Ni4MnGeO8 (F-43m)

The starting structure is that of Ni4TiGeO8 (F-43m), with Ti replaced by Mn.

Method
VASP relaxed the atoms and the lattice in PBE+U, with PBE PAW potentials (O, Mn_pv, Ni_pv, Ge_d), a 520 eV cutoff, Gaussian smearing of 0.05 eV, U = 3.9 eV on Mn d, U = 6.2 eV on Ni d and 5×5×5 k-points along the computed cell's own vectors. r2SCAN was run once at that geometry, with no U, from the same starting spins. The spins are collinear and spin–orbit coupling is left out, so no moment has an orbital part. An atom's moment is the part within a sphere round it, so the atoms' moments needn't add up to the cell's. In a test, such moments on V to Ni lay typically 0.2 to 0.4 μB from measured ordered moments. In a test, a search of spin orders like the one below ended with antiparallel spins for three in four known antiferromagnets, and with parallel ones for seven in eight ferromagnets.

Computing times, on virtual CPUs of a shared server
Method | k-points | Work | Runs | Total CPU time
PBE+U (VASP) | 5×5×5 | 1 cell of 14 atoms, relaxed | 10 | 2.1 h
r2SCAN (VASP) | 5×5×5 | 1 cell of 14 atoms, fixed geometry | 1 | 11 min
A total includes any relaxation, mostly from another method's geometry, and further runs for band edges, spin states, other properties or references, whose cells and meshes can differ.

In a metal, r2SCAN tends to overstate moments. The PBE+U formation energy is against the pure elements, each relaxed by the same method but with no U on Mn or Ni. It includes the fitted corrections of Wang et al. (2021) that the Materials Project uses: −0.687 eV for each O, −1.668 eV for each Mn and −2.541 eV for each Ni. In a test on known compounds, such values lay typically 0.05 eV per atom from measured enthalpies, and over 0.18 in one case of ten. It doesn't show whether the crystal is stable against other compounds.

Structure
The crystal is cubic (F-43m). Its 14-atom cell in extended XYZ format, in Å:
14
Lattice="0 4.1751 4.1751 4.1751 0 4.1751 4.1751 4.1751 0" pbc="T T T"
O 1.086 3.089 3.089
O 1.086 1.086 1.086
O 3.089 1.086 3.089
O 3.089 3.089 1.086
O 5.217 3.133 3.133
O 5.217 5.217 5.217
O 3.133 5.217 3.133
O 3.133 3.133 5.217
Mn 0 0 0
Ni 3.125 5.225 5.225
Ni 3.125 3.125 3.125
Ni 5.225 3.125 5.225
Ni 5.225 5.225 3.125
Ge 6.263 6.263 6.263

Spin moments in μB, in the same order of atoms:
PBE+U: −0.06 −0.06 −0.06 −0.06 0.08 0.08 0.08 0.08 3.75 1.74 1.74 1.74 1.74 0.03
r2SCAN: 0.07 0.07 0.07 0.07 0.13 0.13 0.13 0.13 3.48 1.59 1.59 1.59 1.59 0.03

Results
Net spin moment of the 14-atom cell: PBE+U gives 11.00 μB, r2SCAN gives 11.00 μB
Formation energy: PBE+U gives −1.517 eV/atom
Volume: PBE+U gives 10.40 Å³ per atom

In PBE+U the state given has parallel spins, and no gap or one of under 0.1 eV. Its spins started with sizes of 5 μB on Mn and 3 μB on Ni. The crystal was first relaxed from a start with parallel spins, and two other patterns of signs were then tried at that geometry. The first state is the one given. The nearest other had antiparallel spins that don't cancel, with a net moment of 3.00 μB for this cell, and lay 19 meV per atom of Mn or Ni above it. An order that wasn't tried may lie lower. The relaxation kept the symmetry of the atoms and their starting spins. Any distortions of under 0.02 Å were then averaged out.